Relaxed structures: SrBaPb2S6

Hydrostatic pressure was applied to SrBaPb2S6. The atoms and the lattice relaxed at each pressure.

SrBaPb2S6 (I-42m), at 1 GPa, relaxed in PBEsol (Quantum ESPRESSO):
{"group": "I-42m", "cell": {"a": 6.866, "c": 11.532}, "sites": [["Ba", "2a", 0, 0, 0], ["Pb", "4d", 0, 0.5, 0.25], ["S", "4c", 0, 0.5, 0], ["S", "8i", 0.1081, 0.1081, 0.7424], ["Sr", "2b", 0, 0, 0.5]]}

SrBaPb2S6 (I-42m), at 2 GPa, relaxed in PBEsol (Quantum ESPRESSO):
{"group": "I-42m", "cell": {"a": 6.817, "c": 11.464}, "sites": [["Ba", "2a", 0, 0, 0], ["Pb", "4d", 0, 0.5, 0.25], ["S", "4c", 0, 0.5, 0], ["S", "8i", 0.1088, 0.1088, 0.7424], ["Sr", "2b", 0, 0, 0.5]]}

SrBaPb2S6 (I-42m), at 3 GPa, relaxed in PBEsol (Quantum ESPRESSO):
{"group": "I-42m", "cell": {"a": 6.774, "c": 11.4}, "sites": [["Ba", "2a", 0, 0, 0], ["Pb", "4d", 0, 0.5, 0.25], ["S", "4c", 0, 0.5, 0], ["S", "8i", 0.1095, 0.1095, 0.7424], ["Sr", "2b", 0, 0, 0.5]]}
